Relaxed structures: Sr2HfTiO6

Biaxial strain was applied to Sr2HfTiO6 in the (010) plane. Positive strain is tensile. The atoms and the rest of the lattice relaxed, so that the only stress is the imposed one.

Sr2HfTiO6 (Pmm2), -1.5% biaxial strain in the (010) plane, relaxed in r2SCAN (VASP):
{"group": "Pmm2", "cell": {"a": 3.966, "b": 8.037, "c": 3.996}, "sites": [["Hf", "1a", 0, 0, 0.9277], ["O", "1a", 0, 0, 0.4307], ["O", "1b", 0, 0.5, 0.4364], ["O", "1c", 0.5, 0, 0.9394], ["O", "1d", 0.5, 0.5, 0.9333], ["O", "2g", 0, 0.2594, 0.9358], ["Sr", "2h", 0.5, 0.2607, 0.4162], ["Ti", "1b", 0, 0.5, 0.9085]]}

Sr2HfTiO6 (Pmm2), -1.5% biaxial strain in the (010) plane, relaxed in PBEsol (VASP):
{"group": "Pmm2", "cell": {"a": 3.951, "b": 8.001, "c": 3.997}, "sites": [["Hf", "1a", 0, 0, 0.9267], ["O", "1a", 0, 0, 0.4336], ["O", "1b", 0, 0.5, 0.4357], ["O", "1c", 0.5, 0, 0.9608], ["O", "1d", 0.5, 0.5, 0.9332], ["O", "2g", 0, 0.2596, 0.9386], ["Sr", "2h", 0.5, 0.2612, 0.4059], ["Ti", "1b", 0, 0.5, 0.901]]}

Sr2HfTiO6 (Pmm2), +1.5% biaxial strain in the (010) plane, relaxed in r2SCAN (VASP):
{"group": "Pmm2", "cell": {"a": 4.086, "b": 7.904, "c": 4.118}, "sites": [["Hf", "1a", 0, 0, 0.9262], ["O", "1a", 0, 0, 0.4347], ["O", "1b", 0, 0.5, 0.4484], ["O", "1c", 0.5, 0, 0.9428], ["O", "1d", 0.5, 0.5, 0.9312], ["O", "2g", 0, 0.2599, 0.9538], ["Sr", "2h", 0.5, 0.2604, 0.3977], ["Ti", "1b", 0, 0.5, 0.8936]]}

Sr2HfTiO6 (Pmm2), +1.5% biaxial strain in the (010) plane, relaxed in PBEsol (VASP):
{"group": "Pmm2", "cell": {"a": 4.071, "b": 7.865, "c": 4.119}, "sites": [["Hf", "1a", 0, 0, 0.9251], ["O", "1a", 0, 0, 0.4367], ["O", "1b", 0, 0.5, 0.4487], ["O", "1c", 0.5, 0, 0.9526], ["O", "1d", 0.5, 0.5, 0.9315], ["O", "2g", 0, 0.2603, 0.9606], ["Sr", "2h", 0.5, 0.261, 0.3869], ["Ti", "1b", 0, 0.5, 0.8903]]}

Sr2HfTiO6 (Pmm2), +3% biaxial strain in the (010) plane, relaxed in r2SCAN (VASP):
{"group": "Pmm2", "cell": {"a": 4.147, "b": 7.837, "c": 4.179}, "sites": [["Hf", "1a", 0, 0, 0.9235], ["O", "1a", 0, 0, 0.4378], ["O", "1b", 0, 0.5, 0.4545], ["O", "1c", 0.5, 0, 0.9455], ["O", "1d", 0.5, 0.5, 0.93], ["O", "2g", 0, 0.2602, 0.9643], ["Sr", "2h", 0.5, 0.2603, 0.3858], ["Ti", "1b", 0, 0.5, 0.8885]]}

Sr2HfTiO6 (Pmm2), +3% biaxial strain in the (010) plane, relaxed in PBEsol (VASP):
{"group": "Pmm2", "cell": {"a": 4.131, "b": 7.797, "c": 4.18}, "sites": [["Hf", "1a", 0, 0, 0.9218], ["O", "1a", 0, 0, 0.4391], ["O", "1b", 0, 0.5, 0.4553], ["O", "1c", 0.5, 0, 0.9518], ["O", "1d", 0.5, 0.5, 0.931], ["O", "2g", 0, 0.2607, 0.9713], ["Sr", "2h", 0.5, 0.2607, 0.3758], ["Ti", "1b", 0, 0.5, 0.8866]]}

Sr2HfTiO6 (Pmm2), +3% biaxial strain in the (010) plane, other dimensions held, relaxed in r2SCAN (VASP):
{"group": "Pmm2", "cell": {"a": 4.147, "b": 7.971, "c": 4.179}, "sites": [["Hf", "1a", 0, 0, 0.9249], ["O", "1a", 0, 0, 0.4377], ["O", "1b", 0, 0.5, 0.4559], ["O", "1c", 0.5, 0, 0.9487], ["O", "1d", 0.5, 0.5, 0.9352], ["O", "2g", 0, 0.26, 0.9583], ["Sr", "2h", 0.5, 0.2604, 0.3854], ["Ti", "1b", 0, 0.5, 0.8902]]}

Sr2HfTiO6 (Pmm2), +3% biaxial strain in the (010) plane, other dimensions held, relaxed in PBEsol (VASP):
{"group": "Pmm2", "cell": {"a": 4.131, "b": 7.932, "c": 4.18}, "sites": [["Hf", "1a", 0, 0, 0.9237], ["O", "1a", 0, 0, 0.4396], ["O", "1b", 0, 0.5, 0.457], ["O", "1c", 0.5, 0, 0.9566], ["O", "1d", 0.5, 0.5, 0.9371], ["O", "2g", 0, 0.2604, 0.9648], ["Sr", "2h", 0.5, 0.2609, 0.374], ["Ti", "1b", 0, 0.5, 0.8883]]}
